Relaxed structures: ZrSiO4

In ZrSiO4, every Zr atom was replaced by Sn or Hf. Each began in the structure of ZrSiO4, and the atoms and the lattice relaxed within its symmetry.

HfSiO4 (I41/a), relaxed in PBE (VASP):
{"group": "I4_1/a", "origin": 2, "cell": {"a": 4.747, "c": 10.517}, "sites": [["Hf", "4a", 0, 0.25, 0.125], ["O", "16f", 0.1597, 0.0112, 0.2974], ["Si", "4b", 0, 0.25, 0.625]]}
